Computed properties of K2AuAs (Cmcm)

K2AuAs was derived from K2AgAs (C2221) by replacing Ag by Au.

Method
VASP relaxed the cell in PBEsol, with PBE PAW potentials (K_sv, As, Au), a 450 eV cutoff, Gaussian smearing of 0.02 eV. That geometry also served for the hybrid HSE06@PBE (GPAW). A copy was also relaxed with the machine-learned potential PET-OMAD-S+D3(BJ).

Computing times, on virtual CPUs of a shared server
Method | k-points | One run
PBEsol (VASP) | 4×4×4 | not given
r2SCAN (GPAW) | 4×4×4 | 2.7 min on 4 CPUs
HSE06@PBE (GPAW) | 2×2×2 | 49 s on 2 CPUs
PET-OMAD-S+D3(BJ) | n/a | under 1 s on 1 CPU
One run is the wall time to compute the 8-atom cell from scratch, at fixed geometry with those k-points, plus any analysis of its bands, orbitals and charges, which differs between methods.

Structure
The crystal is orthorhombic (Cmcm). Its primitive cell in JSON:
{"lattice_angstrom": [[3.7728, -4.9574, 0.0], [3.7728, 4.9574, 0.0], [0.0, 0.0, 6.1616]], "species": ["K", "K", "K", "K", "As", "As", "Au", "Au"], "fractional": [[0.0209, 0.6752, 0.5], [0.9791, 0.3248, 0.0], [0.3248, 0.9791, 0.0], [0.6752, 0.0209, 0.5], [0.2401, 0.2401, 0.5], [0.7599, 0.7599, 0.0], [0.5, 0.5, 0.75], [0.5, 0.5, 0.25]]}

Properties
Property | PBEsol | HSE06@PBE | PET-OMAD-S+D3(BJ)
Band gap (eV) | 0.91 | 1.53 | n/a
Formation energy (eV/atom) | −0.482 | n/a | −0.481
Volume per atom (Å³) | 28.81 | n/a | 26.22
Bulk modulus (GPa) | 23 | n/a | 28
Harmonic-mean electron mass (m_e) | 0.275 | n/a | n/a
Shear modulus (GPa) | 11 | n/a | 15

In PBEsol the gap is nearly direct; the valence edge is mainly As p and Au d.

Stability
At 0 K, PBEsol finds no imaginary vibration at the zone centre.